Relaxed structures: Ba2SrCl6

Shear strain was applied to Ba2SrCl6 between [1-100] and [0001]. The strain is the decrease of the right angle between them, in hundredths of a radian. Indices refer to the conventional cell of the ordered crystal (P-62m). Only the atoms relaxed in the strained cells.

Ba2SrCl6 (P-62m), relaxed in r2SCAN+D3(BJ)-ATM (our DFT code):
{"group": "P-62m", "cell": {"a": 8.009, "c": 4.458}, "sites": [["Ba", "2c", "1/3", "2/3", 0], ["Cl", "3f", 0, 0.2482, 0], ["Cl", "3g", 0, 0.5936, 0.5], ["Sr", "1b", 0, 0, 0.5]]}

Ba2SrCl6 (P-62m), relaxed in LDA (SIESTA):
{"group": "P-62m", "cell": {"a": 7.826, "c": 4.363}, "sites": [["Ba", "2c", "1/3", "2/3", 0], ["Cl", "3f", 0, 0.2477, 0], ["Cl", "3g", 0, 0.595, 0.5], ["Sr", "1b", 0, 0, 0.5]]}

Ba2SrCl6 (P-62m), +1.5% shear strain between [1-100] and [0001], relaxed in r2SCAN (our DFT code):
{"group": "C2", "cell": {"a": 13.929, "b": 8.041, "c": 4.486, "beta": 90.86}, "sites": [["Ba", "4c", 0.1667, 0.5, 0], ["Cl", "2a", 0, 0.2482, 0], ["Cl", "2b", 0, 0.5935, 0.5], ["Cl", "4c", 0.1241, 0.8759, 0.0014], ["Cl", "4c", 0.2032, 0.2033, 0.5001], ["Sr", "2b", 0, 0.0001, 0.5]]}

Ba2SrCl6 (P-62m), +1.5% shear strain between [1-100] and [0001], relaxed in PBEsol (our DFT code):
{"group": "C2", "cell": {"a": 13.715, "b": 7.918, "c": 4.421, "beta": 90.86}, "sites": [["Ba", "4c", 0.1667, 0.5, 0], ["Cl", "2a", 0, 0.2484, 0], ["Cl", "2b", 0, 0.5934, 0.5], ["Cl", "4c", 0.1242, 0.8758, 0.0017], ["Cl", "4c", 0.2033, 0.2033, 0.5001], ["Sr", "2b", 0, 0, 0.5]]}

Ba2SrCl6 (P-62m), +1.5% shear strain between [1-100] and [0001], relaxed in r2SCAN+D3(BJ)-ATM (our DFT code):
{"group": "C2", "cell": {"a": 13.873, "b": 8.009, "c": 4.459, "beta": 90.86}, "sites": [["Ba", "4c", 0.1667, 0.5, 0], ["Cl", "2a", 0, 0.2482, 0], ["Cl", "2b", 0, 0.5936, 0.5], ["Cl", "4c", 0.1241, 0.8759, 0.0016], ["Cl", "4c", 0.2032, 0.2032, 0.5], ["Sr", "2b", 0, 0, 0.5]]}

Ba2SrCl6 (P-62m), +1.5% shear strain between [1-100] and [0001], relaxed in LDA (SIESTA):
{"group": "C2", "cell": {"a": 13.555, "b": 7.826, "c": 4.363, "beta": 90.86}, "sites": [["Ba", "4c", 0.1667, 0.5, 0], ["Cl", "2a", 0, 0.2478, 0], ["Cl", "2b", 0, 0.595, 0.5], ["Cl", "4c", 0.1239, 0.8761, 0.0025], ["Cl", "4c", 0.2025, 0.2025, 0.4997], ["Sr", "2b", 0, 0, 0.5]]}

Ba2SrCl6 (P-62m), +3% shear strain between [1-100] and [0001], relaxed in r2SCAN (our DFT code):
{"group": "C2", "cell": {"a": 13.93, "b": 8.041, "c": 4.486, "beta": 91.72}, "sites": [["Ba", "4c", 0.1667, 0.4999, 0], ["Cl", "2a", 0, 0.2482, 0], ["Cl", "2b", 0, 0.5936, 0.5], ["Cl", "4c", 0.1241, 0.8759, 0.0028], ["Cl", "4c", 0.2032, 0.2032, 0.5003], ["Sr", "2b", 0, 0.0002, 0.5]]}

Ba2SrCl6 (P-62m), +3% shear strain between [1-100] and [0001], relaxed in PBEsol (our DFT code):
{"group": "C2", "cell": {"a": 13.716, "b": 7.918, "c": 4.421, "beta": 91.72}, "sites": [["Ba", "4c", 0.1667, 0.4999, 0], ["Cl", "2a", 0, 0.2484, 0], ["Cl", "2b", 0, 0.5935, 0.5], ["Cl", "4c", 0.1242, 0.8758, 0.0034], ["Cl", "4c", 0.2032, 0.2033, 0.5002], ["Sr", "2b", 0, 0.0002, 0.5]]}

Ba2SrCl6 (P-62m), +3% shear strain between [1-100] and [0001], relaxed in r2SCAN+D3(BJ)-ATM (our DFT code):
{"group": "C2", "cell": {"a": 13.874, "b": 8.009, "c": 4.459, "beta": 91.72}, "sites": [["Ba", "4c", 0.1667, 0.4999, 0], ["Cl", "2a", 0, 0.2483, 0], ["Cl", "2b", 0, 0.5937, 0.5], ["Cl", "4c", 0.1241, 0.8759, 0.0032], ["Cl", "4c", 0.2031, 0.2031, 0.5001], ["Sr", "2b", 0, 0.0002, 0.5]]}

Ba2SrCl6 (P-62m), +3% shear strain between [1-100] and [0001], relaxed in LDA (SIESTA):
{"group": "C2", "cell": {"a": 13.556, "b": 7.826, "c": 4.363, "beta": 91.72}, "sites": [["Ba", "4c", 0.1667, 0.4999, 0], ["Cl", "2a", 0, 0.2478, 0], ["Cl", "2b", 0, 0.5952, 0.5], ["Cl", "4c", 0.1239, 0.8761, 0.0051], ["Cl", "4c", 0.2024, 0.2024, 0.4994], ["Sr", "2b", 0, 0.0001, 0.5]]}

Ba2SrCl6 (P-62m), +4.5% shear strain between [1-100] and [0001], relaxed in r2SCAN (our DFT code):
{"group": "C2", "cell": {"a": 13.932, "b": 8.041, "c": 4.487, "beta": 92.58}, "sites": [["Ba", "4c", 0.1668, 0.4997, 0.0001], ["Cl", "2a", 0, 0.2483, 0], ["Cl", "2b", 0, 0.5937, 0.5], ["Cl", "4c", 0.1241, 0.8758, 0.0042], ["Cl", "4c", 0.203, 0.2032, 0.5005], ["Sr", "2b", 0, 0.0005, 0.5]]}

Ba2SrCl6 (P-62m), +4.5% shear strain between [1-100] and [0001], relaxed in PBEsol (our DFT code):
{"group": "C2", "cell": {"a": 13.718, "b": 7.918, "c": 4.422, "beta": 92.58}, "sites": [["Ba", "4c", 0.1668, 0.4997, 0], ["Cl", "2a", 0, 0.2486, 0], ["Cl", "2b", 0, 0.5937, 0.5], ["Cl", "4c", 0.1242, 0.8757, 0.0052], ["Cl", "4c", 0.203, 0.2032, 0.5003], ["Sr", "2b", 0, 0.0004, 0.5]]}

Ba2SrCl6 (P-62m), +4.5% shear strain between [1-100] and [0001], relaxed in r2SCAN+D3(BJ)-ATM (our DFT code):
{"group": "C2", "cell": {"a": 13.876, "b": 8.009, "c": 4.46, "beta": 92.58}, "sites": [["Ba", "4c", 0.1668, 0.4997, 0], ["Cl", "2a", 0, 0.2484, 0], ["Cl", "2b", 0, 0.5939, 0.5], ["Cl", "4c", 0.1241, 0.8758, 0.0048], ["Cl", "4c", 0.2029, 0.2031, 0.5002], ["Sr", "2b", 0, 0.0004, 0.5]]}

Ba2SrCl6 (P-62m), +4.5% shear strain between [1-100] and [0001], relaxed in LDA (SIESTA):
{"group": "C2", "cell": {"a": 13.558, "b": 7.826, "c": 4.364, "beta": 92.58}, "sites": [["Ba", "4c", 0.1668, 0.4998, 0], ["Cl", "2a", 0, 0.248, 0], ["Cl", "2b", 0, 0.5954, 0.5], ["Cl", "4c", 0.1239, 0.876, 0.0076], ["Cl", "4c", 0.2022, 0.2024, 0.4992], ["Sr", "2b", 0, 0.0003, 0.5]]}
